Relaxed structures: YScGa4N6

The amount of Zn in YScGa4N6 was varied, by putting it in place of one Ga atom (site 2 of 2) in cells of 36, 24 and 12 atoms. In each cell the atoms and the lattice relaxed.

YScGa4N6 (Cm), relaxed in PBEsol (VASP):
{"group": "Cm", "cell": {"a": 5.805, "b": 10.078, "c": 5.198, "beta": 90.15}, "sites": [["Ga", "4b", 0.164, 0.1735, 0.5088], ["Ga", "4b", 0.332, 0.3299, 0.0106], ["N", "2a", 0.2007, 0.5, 0.114], ["N", "2a", 0.3231, 0, 0.5776], ["N", "4b", 0.1425, 0.1878, 0.137], ["N", "4b", 0.3468, 0.3228, 0.6356], ["Sc", "2a", 0.1844, 0.5, 0.5186], ["Y", "2a", 0.3211, 0, 0.0296]]}

Zn substituting for Ga (site 2 of 2) in YScGa4N6 (Cm), 8.33% Zn, spin-polarized, relaxed in PBEsol (VASP):
36
Lattice="2.8907 5.0464 -5.1876 2.8998 -5.0518 -5.1878 -5.82 0.0051 -5.204" pbc="T T T"
Ga -0.986 -1.754 -12.941
Ga -0.984 1.774 -12.941
Sc 1.796 -0.001 -12.826
Ga -1.942 -3.333 -10.329
Ga 0.969 -1.761 -10.323
Y -1.837 0.014 -10.253
Zn 0.978 1.701 -10.324
Ga -1.967 3.348 -10.326
Y 3.933 0.015 -10.201
N 1.753 -0.074 -9.8
N -0.836 -1.902 -9.678
N -0.89 1.923 -9.664
Ga 1.935 -3.311 -7.738
Ga -0.968 -1.747 -7.74
Sc -3.983 0.01 -7.724
Sc 1.818 0.009 -7.709
Ga -0.976 1.753 -7.739
Ga 1.932 3.306 -7.731
N -1.889 -0.002 -7.388
N 3.922 0.008 -7.404
N -2.038 -3.25 -7.152
N 3.782 -3.27 -7.08
N 0.884 -1.786 -7.1
N 0.868 1.796 -7.089
N -2.053 3.245 -7.082
N 3.779 3.273 -7.073
Ga 0.983 -1.694 -5.15
Ga 0.96 1.709 -5.148
Y -1.91 -0.045 -5.023
N -4.115 0.008 -4.573
N 1.776 0.015 -4.625
N 2.077 -3.122 -4.484
N -0.791 -1.858 -4.463
N -0.844 1.84 -4.487
N 2.043 3.15 -4.48
N -1.891 0.002 -2.181

Zn substituting for Ga (site 2 of 2) in YScGa4N6 (Cm), 12.5% Zn, spin-polarized, relaxed in PBEsol (VASP):
24
Lattice="-5.8024 0.015 -0.0186 -2.9142 5.0618 0.0012 -0.0336 -0.0219 -10.4031" pbc="T T T"
Zn -4.829 1.685 -10.381
Ga -1.949 3.291 -10.359
Y -4.749 5.01 -10.268
N -6.938 4.988 -9.866
N -6.692 1.883 -9.684
N -3.726 3.149 -9.648
Sc -3.987 0.021 -7.77
Ga -6.783 1.774 -7.754
Ga -3.883 3.317 -7.73
N -1.901 0.003 -7.384
N -4.937 1.796 -7.102
N -2.029 3.286 -7.092
Ga -4.86 1.715 -5.148
Ga -1.957 3.357 -5.14
Y -1.911 0 -5.019
N -4.109 0.014 -4.578
N -6.673 1.92 -4.528
N -3.764 3.164 -4.511
Ga -6.786 1.768 -2.59
Ga -3.891 3.3 -2.572
Sc -3.997 0.011 -2.456
N -4.798 5.056 -2.226
N -4.957 1.8 -1.976
N -2.057 3.242 -1.901

Zn substituting for Ga (site 2 of 2) in YScGa4N6 (Cm), 25% Zn, spin-polarized, relaxed in PBEsol (VASP):
12
Lattice="-0.0156 -0.0029 -5.1954 -5.8054 0.0176 -0.0171 -2.918 5.0866 -0.0058" pbc="T T T"
Zn -4.831 1.707 -5.162
Ga -1.943 3.358 -5.15
Y -4.769 5.072 -5.026
N -6.951 5.047 -4.617
N -6.7 1.932 -4.499
N -3.731 3.198 -4.475
Ga -6.791 1.794 -2.563
Sc -3.987 0.032 -2.502
Ga -3.89 3.338 -2.547
N -1.882 0.012 -2.2
N -4.95 1.822 -1.975
N -2.043 3.29 -1.9
